Relaxed structures: Mn3S2Se

Biaxial strain was applied to Mn3S2Se in the (001) plane. Positive strain is tensile. The atoms and the rest of the lattice relaxed, so that the only stress is the imposed one.

Mn3S2Se (I-4m2), -1.2% biaxial strain in the (001) plane, spin-polarized, not the ground state, relaxed in PBE (VASP):
{"group": "I-4m2", "cell": {"a": 4.009, "c": 17.477}, "sites": [["Mn", "2a", 0, 0, 0], ["Mn", "4e", 0, 0, 0.3403], ["S", "4f", 0, 0.5, 0.5801], ["Se", "2c", 0, 0.5, 0.25]]}

Mn3S2Se (I-4m2), -2.4% biaxial strain in the (001) plane, spin-polarized, not the ground state, relaxed in PBE (VASP):
{"group": "I-4m2", "cell": {"a": 3.96, "c": 17.755}, "sites": [["Mn", "2a", 0, 0, 0], ["Mn", "4e", 0, 0, 0.3401], ["S", "4f", 0, 0.5, 0.5802], ["Se", "2c", 0, 0.5, 0.25]]}

Mn3S2Se (I-4m2), -3.6% biaxial strain in the (001) plane, spin-polarized, not the ground state, relaxed in PBE (VASP):
{"group": "I-4m2", "cell": {"a": 3.911, "c": 18.019}, "sites": [["Mn", "2a", 0, 0, 0], ["Mn", "4e", 0, 0, 0.3399], ["S", "4f", 0, 0.5, 0.5803], ["Se", "2c", 0, 0.5, 0.25]]}

Mn3S2Se (I-4m2), -3.6% biaxial strain in the (001) plane, other dimensions held, spin-polarized, not the ground state, relaxed in PBE (VASP):
{"group": "I-4m2", "cell": {"a": 3.911, "c": 17.192}, "sites": [["Mn", "2a", 0, 0, 0], ["Mn", "4e", 0, 0, 0.3408], ["S", "4f", 0, 0.5, 0.58], ["Se", "2c", 0, 0.5, 0.25]]}
